Relaxed structures: Cs2ReFBr5

Films of Cs2ReFBr5 with (100) faces were cut to different thicknesses. Each has the bulk's composition, and bare surfaces. Indices refer to the conventional cell of the ordered crystal (I4mm). The in-plane lattice was held at the bulk's, and all atoms relaxed.

Cs2ReFBr5 (I4mm), spin-polarized, not the ground state, relaxed in PBEsol:
{"group": "I4mm", "cell": {"a": 7.464, "c": 10.582}, "sites": [["Br", "2a", 0, 0, 0.9892], ["Br", "8c", 0.2374, 0.2374, 0.7487], ["Cs", "4b", 0, 0.5, 0.4997], ["F", "2a", 0, 0, 0.5691], ["Re", "2a", 0, 0, 0.7529]]}

Cs2ReFBr5 (I4mm), spin-polarized, not the ground state, relaxed in r2SCAN+D3(BJ):
{"group": "I4mm", "cell": {"a": 7.483, "c": 10.646}, "sites": [["Br", "2a", 0, 0, 0.9893], ["Br", "8c", 0.2386, 0.2386, 0.7486], ["Cs", "4b", 0, 0.5, 0.4999], ["F", "2a", 0, 0, 0.5697], ["Re", "2a", 0, 0, 0.7526]]}

The (100) surface of Cs2ReFBr5 (I4mm), 3.7 Å film, spin-polarized, not the ground state, relaxed in HSE06:
9
Lattice="7.7125 0 0 0 10.8888 0 0 0 16.5442" pbc="T T F"
Br 2.086 8.19 6.472
Br 5.626 8.19 6.472
Br 3.856 5.608 8.272
Cs 0 5.862 8.272
Re 3.856 8.14 8.272
F 3.856 10.07 8.272
Cs 0 10.457 8.272
Br 2.086 8.19 10.072
Br 5.626 8.19 10.072

The (100) surface of Cs2ReFBr5 (I4mm), 3.7 Å film, spin-polarized, not the ground state, relaxed in PBEsol:
9
Lattice="7.4639 0 0 0 10.5818 0 0 0 16.5442" pbc="T T F"
Br 1.98 7.957 6.477
Br 5.484 7.957 6.477
Br 3.732 5.394 8.272
Cs 0 5.666 8.272
Re 3.732 7.906 8.272
F 3.732 9.847 8.272
Cs 0 10.198 8.272
Br 1.98 7.957 10.068
Br 5.484 7.957 10.068

The (100) surface of Cs2ReFBr5 (I4mm), 3.7 Å film, spin-polarized, not the ground state, relaxed in r2SCAN:
9
Lattice="7.5908 0 0 0 10.7712 0 0 0 16.5442" pbc="T T F"
Br 2.026 8.104 6.464
Br 5.565 8.104 6.464
Br 3.795 5.505 8.272
Cs 0 5.751 8.272
Re 3.795 8.046 8.272
F 3.795 9.985 8.272
Cs 0 10.404 8.272
Br 2.026 8.104 10.081
Br 5.565 8.104 10.081

The (100) surface of Cs2ReFBr5 (I4mm), 3.7 Å film, spin-polarized, not the ground state, relaxed in r2SCAN+D3(BJ):
9
Lattice="7.4829 0 0 0 10.644 0 0 0 16.5442" pbc="T T F"
Br 1.978 8.009 6.462
Br 5.505 8.009 6.462
Br 3.741 5.409 8.272
Cs 0 5.633 8.272
Re 3.741 7.953 8.272
F 3.741 9.893 8.272
Cs 0 10.335 8.272
Br 1.978 8.009 10.083
Br 5.505 8.009 10.083

The (100) surface of Cs2ReFBr5 (I4mm), 7.5 Å film, spin-polarized, not the ground state, relaxed in HSE06:
18
Lattice="7.7125 0 0 0 10.8888 0 0 0 20.2762" pbc="T T F"
Br 2.087 8.321 6.706
Br 5.626 8.321 6.706
Br 3.856 5.643 8.231
Cs 0 5.612 8.506
Re 3.856 8.149 8.452
Cs 0 10.654 8.456
F 3.856 10.076 8.707
Br 1.775 2.615 9.99
Br 5.938 2.615 9.99
Br 2.081 8.059 10.286
Br 5.631 8.059 10.286
F 0 4.632 11.57
Cs 3.856 0.168 11.771
Re 0 2.705 11.824
Cs 3.856 5.21 11.82
Br 0 0.198 12.045
Br 1.77 2.877 13.57
Br 5.943 2.877 13.57

The (100) surface of Cs2ReFBr5 (I4mm), 7.5 Å film, spin-polarized, not the ground state, relaxed in PBEsol:
18
Lattice="7.4639 0 0 0 10.5818 0 0 0 20.2762" pbc="T T F"
Br 1.973 8.063 6.725
Br 5.491 8.063 6.725
Br 3.732 5.423 8.266
Cs 0 5.443 8.532
Re 3.732 7.914 8.463
Cs 0 10.376 8.491
F 3.732 9.853 8.695
Br 1.761 2.561 9.986
Br 5.703 2.561 9.986
Br 1.971 7.852 10.29
Br 5.493 7.852 10.29
F 0 4.562 11.581
Cs 3.732 0.152 11.744
Re 0 2.623 11.813
Cs 3.732 5.085 11.786
Br 0 0.132 12.01
Br 1.759 2.772 13.552
Br 5.705 2.772 13.552

The (100) surface of Cs2ReFBr5 (I4mm), 7.5 Å film, spin-polarized, not the ground state, relaxed in r2SCAN:
18
Lattice="7.5908 0 0 0 10.7712 0 0 0 20.2762" pbc="T T F"
Br 2.024 8.221 6.68
Br 5.567 8.221 6.68
Br 3.795 5.542 8.229
Re 3.795 8.057 8.431
Cs 0 5.525 8.496
Cs 0 10.57 8.455
F 3.795 9.994 8.679
Br 1.784 2.603 10.004
Br 5.807 2.603 10.004
Br 2.012 7.989 10.272
Br 5.579 7.989 10.272
F 0 4.608 11.597
Cs 3.795 0.139 11.78
Re 0 2.672 11.845
Cs 3.795 5.184 11.821
Br 0 0.156 12.047
Br 1.771 2.836 13.596
Br 5.819 2.836 13.596

The (100) surface of Cs2ReFBr5 (I4mm), 7.5 Å film, spin-polarized, not the ground state, relaxed in r2SCAN+D3(BJ):
18
Lattice="7.4829 0 0 0 10.644 0 0 0 20.2762" pbc="T T F"
Br 1.976 8.12 6.659
Br 5.506 8.12 6.659
Br 3.741 5.448 8.225
Re 3.741 7.963 8.414
Cs 0 10.478 8.442
Cs 0 5.431 8.46
F 3.741 9.9 8.658
Br 1.783 2.576 10.024
Br 5.7 2.576 10.024
Br 1.959 7.898 10.252
Br 5.524 7.898 10.252
F 0 4.578 11.618
Cs 3.741 0.109 11.816
Cs 3.741 5.156 11.834
Re 0 2.641 11.862
Br 0 0.126 12.052
Br 1.765 2.798 13.618
Br 5.718 2.798 13.618

The (100) surface of Cs2ReFBr5 (I4mm), 11.2 Å film, spin-polarized, not the ground state, relaxed in HSE06:
27
Lattice="7.7125 0 0 0 10.8888 0 0 0 24.0082" pbc="T T F"
Br 2.076 8.314 6.5
Br 5.636 8.314 6.5
Br 3.856 5.637 8.112
Re 3.856 8.156 8.243
Cs 0 5.651 8.304
Cs 0 10.679 8.356
F 3.856 10.082 8.462
Br 2.073 8.086 10.059
Br 5.639 8.086 10.059
Br 1.771 2.722 10.208
Br 5.942 2.722 10.208
Br 0 0.167 12.004
Re 0 2.686 12.004
F 0 4.62 12.004
Cs 3.856 5.393 12.004
Cs 3.856 10.811 12.004
Br 1.771 2.722 13.8
Br 5.942 2.722 13.8
Br 2.073 8.086 13.949
Br 5.639 8.086 13.949
F 3.856 10.082 15.546
Cs 0 5.651 15.704
Cs 0 10.679 15.652
Re 3.856 8.156 15.765
Br 3.856 5.637 15.896
Br 2.076 8.314 17.508
Br 5.636 8.314 17.508

The (100) surface of Cs2ReFBr5 (I4mm), 11.2 Å film, spin-polarized, not the ground state, relaxed in PBEsol:
27
Lattice="7.4639 0 0 0 10.5818 0 0 0 24.0082" pbc="T T F"
Br 1.963 8.039 6.595
Br 5.501 8.039 6.595
Br 3.732 5.415 8.25
Re 3.732 7.919 8.331
Cs 0 5.473 8.426
Cs 0 10.401 8.43
F 3.732 9.858 8.512
Br 1.965 7.889 10.142
Br 5.499 7.889 10.142
Br 1.761 2.646 10.218
Br 5.703 2.646 10.218
Br 0 0.107 12.004
Re 0 2.605 12.004
F 0 4.551 12.004
Cs 3.732 5.262 12.004
Cs 3.732 10.532 12.004
Br 1.761 2.646 13.79
Br 5.703 2.646 13.79
Br 1.965 7.889 13.866
Br 5.499 7.889 13.866
F 3.732 9.858 15.496
Cs 0 5.473 15.582
Cs 0 10.401 15.578
Re 3.732 7.919 15.677
Br 3.732 5.415 15.758
Br 1.963 8.039 17.414
Br 5.501 8.039 17.414

The (100) surface of Cs2ReFBr5 (I4mm), 11.2 Å film, spin-polarized, not the ground state, relaxed in r2SCAN:
27
Lattice="7.5908 0 0 0 10.7712 0 0 0 24.0082" pbc="T T F"
Br 2.014 8.204 6.52
Br 5.576 8.204 6.52
Br 3.795 5.533 8.169
Re 3.795 8.062 8.271
Cs 0 5.557 8.352
Cs 0 10.599 8.367
F 3.795 9.998 8.475
Br 2.007 8.019 10.096
Br 5.583 8.019 10.096
Br 1.779 2.698 10.205
Br 5.812 2.698 10.205
Br 0 0.13 12.004
Re 0 2.653 12.004
F 0 4.598 12.004
Cs 3.795 5.351 12.004
Cs 3.795 10.705 12.004
Br 1.779 2.698 13.803
Br 5.812 2.698 13.803
Br 2.007 8.019 13.912
Br 5.583 8.019 13.912
F 3.795 9.998 15.533
Cs 0 10.599 15.641
Cs 0 5.557 15.656
Re 3.795 8.062 15.737
Br 3.795 5.533 15.839
Br 2.014 8.204 17.488
Br 5.576 8.204 17.488

The (100) surface of Cs2ReFBr5 (I4mm), 11.2 Å film, spin-polarized, not the ground state, relaxed in r2SCAN+D3(BJ):
27
Lattice="7.4829 0 0 0 10.644 0 0 0 24.0082" pbc="T T F"
Br 1.968 8.108 6.538
Br 5.515 8.108 6.538
Br 3.741 5.439 8.188
Re 3.741 7.968 8.293
Cs 0 5.458 8.356
Cs 0 10.509 8.376
F 3.741 9.905 8.499
Br 1.956 7.922 10.115
Br 5.527 7.922 10.115
Br 1.777 2.666 10.206
Br 5.706 2.666 10.206
Br 0 0.106 12.004
Re 0 2.624 12.004
F 0 4.57 12.004
Cs 3.741 5.297 12.004
Cs 3.741 10.576 12.004
Br 1.777 2.666 13.802
Br 5.706 2.666 13.802
Br 1.956 7.922 13.894
Br 5.527 7.922 13.894
F 3.741 9.905 15.509
Cs 0 10.509 15.632
Cs 0 5.458 15.652
Re 3.741 7.968 15.715
Br 3.741 5.439 15.82
Br 1.968 8.108 17.471
Br 5.515 8.108 17.471

The (100) surface of Cs2ReFBr5 (I4mm), 14.9 Å film, spin-polarized, not the ground state, relaxed in HSE06:
36
Lattice="7.7125 0 0 0 10.8888 0 0 0 27.7401" pbc="T T F"
Br 2.081 8.294 6.514
Br 5.631 8.294 6.514
Br 3.856 5.636 8.131
Re 3.856 8.15 8.259
Cs 0 10.66 8.303
Cs 0 5.619 8.367
F 3.856 10.078 8.479
Br 1.781 2.645 10.003
Br 5.931 2.645 10.003
Br 2.071 8.092 10.079
Br 5.642 8.092 10.079
F 0 4.629 11.646
Re 0 2.697 11.793
Cs 3.856 10.883 11.81
Cs 3.856 5.431 11.931
Br 0 0.184 11.958
Br 1.769 2.824 13.575
Br 5.944 2.824 13.575
Br 2.087 8.269 14.165
Br 5.625 8.269 14.165
Br 3.856 5.628 15.782
Cs 0 10.875 15.809
Cs 0 5.438 15.931
Re 3.856 8.141 15.947
F 3.856 10.074 16.094
Br 1.785 2.648 17.661
Br 5.927 2.648 17.661
Br 2.075 8.09 17.738
Br 5.638 8.09 17.738
F 0 4.634 19.261
Cs 3.856 0.175 19.373
Cs 3.856 5.216 19.437
Re 0 2.706 19.481
Br 0 0.192 19.609
Br 1.775 2.849 21.226
Br 5.938 2.849 21.226

The (100) surface of Cs2ReFBr5 (I4mm), 14.9 Å film, spin-polarized, not the ground state, relaxed in PBEsol:
36
Lattice="7.4639 0 0 0 10.5818 0 0 0 27.7401" pbc="T T F"
Br 1.967 8.019 6.66
Br 5.497 8.019 6.66
Br 3.732 5.414 8.317
Re 3.732 7.914 8.398
Cs 0 10.382 8.439
Cs 0 5.448 8.529
F 3.732 9.855 8.577
Br 1.773 2.576 10.088
Br 5.691 2.576 10.088
Br 1.961 7.897 10.213
Br 5.503 7.897 10.213
F 0 4.557 11.728
Cs 3.732 0.007 11.903
Re 0 2.613 11.867
Br 0 0.119 12.021
Cs 3.732 5.296 11.985
Br 1.757 2.736 13.643
Br 5.707 2.736 13.643
Br 1.975 8.027 14.097
Br 5.489 8.027 14.097
Br 3.732 5.41 15.72
Cs 0 0.006 15.755
Cs 0 5.298 15.837
Re 3.732 7.904 15.873
F 3.732 9.848 16.012
Br 1.771 2.606 17.527
Br 5.693 2.606 17.527
Br 1.959 7.867 17.652
Br 5.505 7.867 17.652
Cs 3.732 0.157 19.211
F 0 4.564 19.163
Re 0 2.623 19.342
Cs 3.732 5.091 19.301
Br 0 0.123 19.423
Br 1.765 2.728 21.08
Br 5.699 2.728 21.08

The (100) surface of Cs2ReFBr5 (I4mm), 14.9 Å film, spin-polarized, not the ground state, relaxed in r2SCAN:
36
Lattice="7.5908 0 0 0 10.7712 0 0 0 27.7401" pbc="T T F"
Br 2.019 8.191 6.553
Br 5.572 8.191 6.553
Br 3.795 5.534 8.199
Re 3.795 8.059 8.306
Cs 0 10.582 8.347
Cs 0 5.535 8.419
F 3.795 9.997 8.514
Br 1.791 2.634 10.052
Br 5.8 2.634 10.052
Br 2.004 8.024 10.134
Br 5.587 8.024 10.134
F 0 4.604 11.715
Re 0 2.661 11.847
Cs 3.795 10.764 11.865
Br 0 0.141 11.988
Cs 3.795 5.38 11.955
Br 1.773 2.78 13.636
Br 5.818 2.78 13.636
Br 2.022 8.166 14.105
Br 5.569 8.166 14.105
Br 3.795 5.527 15.752
Cs 0 10.766 15.785
Cs 0 5.378 15.875
Re 3.795 8.047 15.894
F 3.795 9.99 16.025
Br 1.792 2.638 17.606
Br 5.799 2.638 17.606
Br 2.005 8.02 17.688
Br 5.586 8.02 17.688
F 0 4.611 19.226
Cs 3.795 0.15 19.321
Re 0 2.673 19.434
Cs 3.795 5.196 19.393
Br 0 0.149 19.541
Br 1.777 2.805 21.187
Br 5.814 2.805 21.187

The (100) surface of Cs2ReFBr5 (I4mm), 14.9 Å film, spin-polarized, not the ground state, relaxed in r2SCAN+D3(BJ):
36
Lattice="7.4829 0 0 0 10.644 0 0 0 27.7401" pbc="T T F"
Br 1.972 8.104 6.583
Br 5.511 8.104 6.583
Br 3.741 5.445 8.225
Re 3.741 7.968 8.34
Cs 0 5.45 8.42
Cs 0 10.499 8.379
F 3.741 9.907 8.553
Br 1.787 2.622 10.107
Br 5.696 2.622 10.107
Br 1.953 7.925 10.165
Br 5.53 7.925 10.165
F 0 4.574 11.809
Re 0 2.628 11.903
Cs 3.741 10.625 11.919
Br 0 0.111 12.007
Cs 3.741 5.313 11.979
Br 1.774 2.718 13.688
Br 5.709 2.718 13.688
Br 1.968 8.04 14.052
Br 5.515 8.04 14.052
Br 3.741 5.433 15.733
Cs 0 5.303 15.821
Re 3.741 7.95 15.837
Cs 0 10.635 15.761
F 3.741 9.896 15.931
Br 1.789 2.603 17.576
Br 5.694 2.603 17.576
Br 1.955 7.944 17.633
Br 5.528 7.944 17.633
F 0 4.585 19.187
Cs 3.741 0.128 19.32
Re 0 2.646 19.4
Cs 3.741 5.177 19.361
Br 0 0.123 19.515
Br 1.77 2.782 21.157
Br 5.713 2.782 21.157
